Relaxed structures: TaNbC2

One point defect at a time was put into TaNbC2: C vacancy (next to 3 Nb and 3 Ta); O interstitial. The perfect cell has 32 atoms. Its lattice was held, and the atoms relaxed.

A neutral C vacancy (next to 3 Nb and 3 Ta) in TaNbC2 (R-3m), 32-atom cell, relaxed in PBE (VASP):
{"group": "R3m", "cell": {"a": 6.336, "c": 31.058}, "sites": [["C", "3a", 0, 0, 0.0011], ["C", "3a", 0, 0, 0.2496], ["C", "3a", 0, 0, 0.499], ["C", "9b", 0.0001, 0.5, 0.2495], ["C", "9b", 0.0007, 0.5004, 0.4997], ["C", "9b", 0.1668, 0.3336, 0.0838], ["C", "9b", 0.1673, 0.3346, 0.3338], ["Nb", "3a", 0, 0, 0.3755], ["Nb", "3a", 0, 0, 0.6255], ["Nb", "9b", 0.1686, 0.3372, 0.9592], ["Nb", "9b", 0.171, 0.342, 0.707], ["Ta", "3a", 0, 0, 0.1239], ["Ta", "3a", 0, 0, 0.8752], ["Ta", "9b", 0.0023, 0.5011, 0.8744], ["Ta", "9b", 0.0073, 0.5037, 0.126]]}

A neutral O interstitial in TaNbC2 (R-3m), 32-atom cell, relaxed in PBE (VASP):
33
Lattice="6.3358 0 0 3.1679 -5.4869 0 0 -3.658 -10.3525" pbc="T T T"
C 3.183 -9.077 -10.33
C 6.368 -9.108 -10.329
C 4.749 -6.365 -10.33
O 7.137 -5.894 -10.014
Nb 3.265 -7.317 -9.019
Nb 4.72 -4.498 -9.03
Nb 6.235 -7.37 -8.877
Nb 1.629 -4.375 -8.877
C 7.94 -8.179 -7.71
C 3.182 -5.447 -7.71
C 6.334 -5.431 -7.664
C 1.595 -2.694 -7.612
Ta 7.946 -6.361 -6.451
Ta 4.757 -6.362 -6.437
Ta 3.178 -3.608 -6.409
Ta 6.352 -3.599 -6.437
C 3.179 -7.267 -5.142
C 6.347 -7.264 -5.141
C 1.593 -4.525 -5.141
C 4.77 -4.527 -5.141
Ta 3.174 -5.423 -3.855
Ta 4.748 -2.697 -3.855
Ta 6.357 -5.444 -3.833
Ta 1.576 -2.683 -3.849
C 7.927 -6.35 -2.664
C 4.773 -6.362 -2.575
C 3.201 -3.622 -2.602
C 6.361 -3.613 -2.575
Nb 6.232 -1.714 -1.44
Nb 7.998 -4.596 -1.342
Nb 3.275 -1.802 -1.342
Nb 4.824 -4.559 -1.232
C 1.906 -2.874 -0.089
